Computed properties of Cd2La3YO8 (Amm2)

This crystal was derived from Mg2La3LuO8 (Amm2; itself made from MgLa2O4 by substitution) by replacing Lu by Y, then replacing Mg by Cd.

How was it computed?
VASP relaxed the cell in PBEsol, with PBE PAW potentials (O, Y_sv, Cd, La), a 520 eV cutoff, Gaussian smearing of 0.02 eV, at least 30 steps in each loop of a response to a field. That geometry also served for the hybrid HSE06 (VASP).

Computing times, on virtual CPUs of a shared Intel Xeon server
Method | k-points | One run
PBEsol (VASP) | 5×5×5 | 4.8 min on 2 CPUs
r2SCAN (VASP) | 5×5×5 | 4.7 min on 8 CPUs
TASK (VASP) | 5×5×5 | 22 min on 2 CPUs
DD-r2SCANH (VASP) | 3×3×3 | 14 min on 16 CPUs
HSE06 (VASP) | 3×3×3 | 9.8 min on 16 CPUs
One run is the wall time to compute the 14-atom cell from scratch, at fixed geometry with those k-points, plus any analysis of its bands, orbitals and charges, which differs between methods. One run of DD-r2SCANH (VASP) leaves out the run for its permittivity.

A machine-learned potential finds that this structure, once disturbed, distorts and gains at least 289 meV per atom. Optical values are for the mean permittivity over polarisations, from direct transitions, broadened by 0.1 eV or more, and lack excitons, local fields and phonons. They have a k-mesh of their own (8×8×8), which can leave them a few per cent off. For HSE06 they come from the transitions of PBEsol, all moved by the difference between the direct gaps, which can jump by a few tenths of an eV where that gap changes its k-point or its bands. The onset of absorption is not the band gap. In tests on known crystals, it was typically 23% too low in PBEsol and 8% too low in r2SCAN, but 9% too high with the hybrid HSE06.

Where are the atoms?
The crystal is orthorhombic, Amm2 (No. 38), with a = 5.891 Å, b = 5.891 Å, c = 12.365 Å. Its sites are O 8f (0.260, 0.241, 0.0165), 2a (0, 0, 0.1917), 2a (0, 0, 0.8086), 2b (1/2, 0, 0.6911), 2b (1/2, 0, 0.2996); Cd 2a (0, 0, 0.9909), 2b (1/2, 0, 0.4841); La 2a (0, 0, 0.3550), 2a (0, 0, 0.6308), 2b (1/2, 0, 0.8569); Y 2b (1/2, 0, 0.1251).

What does the calculation predict?
Band gap (eV): PBEsol gives 0.72, HSE06 gives 2.04
Formation energy (eV/atom): PBEsol gives −2.483
Volume per atom (Å³): PBEsol gives 15.32
Onset of strong absorption (10 per μm), in eV: PBEsol gives 3.76, HSE06 gives 4.94

In PBEsol the gap is direct; the valence edge is mainly O p and Cd d; the conduction edge is mainly La d. In Quantum ESPRESSO, PBEsol gives a band gap of 0.63 eV. The hybrid DD-r2SCANH in the program VASP disagrees on the band gap, giving 2.56 eV.

What is known of its stability?
At 0 K, the machine-learned potential MACE-MPA-0 finds it unstable, with imaginary vibration at the zone centre (down to 203i cm⁻¹).